Crystal record: UZr2O6 (C2/m)

UZr2O6 was built from UTi2O6 (C2/m) by replacing Ti by Zr.

Structure relaxed by PBEsol in the program VASP. Relaxed separately: the machine-learned potential MACE-MPA-0 and r2SCAN (VASP).

Computing times, on virtual CPUs of a shared Intel Xeon server
Method | k-points | One run
PBEsol (VASP) | 9×9×5 | 3.7 min on 16 CPUs
r2SCAN (VASP) | 9×9×5 | 9.2 min on 16 CPUs
OFR2 (VASP) | 9×9×5 | 4.6 min on 12 CPUs
HSE06 (VASP) | 5×5×3 | 78 min on 16 CPUs
MACE-MPA-0 | n/a | under 1 s on 1 CPU
One run is the wall time to compute the 9-atom cell from scratch, at fixed geometry with those k-points, plus any analysis of its bands, orbitals and charges, which differs between methods.

In compounds of U, Np and Pu the orbital moment opposes the spin and is usually the larger, so a spin moment doesn't compare with a measured moment. Spin-orbit coupling is strong in a 5f shell, and a method leaves it out unless its name or settings say otherwise. Spin-orbit coupling splits 5f bands by about 1 eV, so the gaps, masses and densities of states of a method without it are rough. PBEsol: Without a Hubbard U, the 5f levels lie too near the Fermi level, and PBEsol's volumes for magnetic 5f compounds are typically 4 to 5% below the measured ones. r2SCAN: A partly filled 5f shell can settle in one of several states, which need not be the lowest, nor the same in every cell. The spins were started parallel, and another order may lie lower.

The crystal is monoclinic, C2/m (No. 12), with a = 10.677 Å, b = 3.881 Å, c = 7.039 Å, β = 120.3°. Its sites are O 4i (0.0208, 0, 0.700), 4i (0.2621, 0, 0.387), 4i (0.6370, 0, 0.082); Zr 4i (0.1792, 0, 0.622); U 2a (0, 0, 0).

Method | Band gap (eV) | Formation energy (eV/atom) | Spin moment per atom (μB) | Volume per atom (Å³)
PBEsol | n/a | −3.352 | 0.22 | 13.98
MACE-MPA-0 | n/a | n/a | n/a | 14.70
r2SCAN | 0.99 | −3.714 | 0.22 | 14.30

OFR2 typically makes a semiconductor's gap 1.0 eV too narrow. OFR2 in the program VASP disagrees on the band gap, giving 0.50 eV.

At 0 K, MACE-MPA-0 finds no imaginary vibration in a supercell of 72 atoms.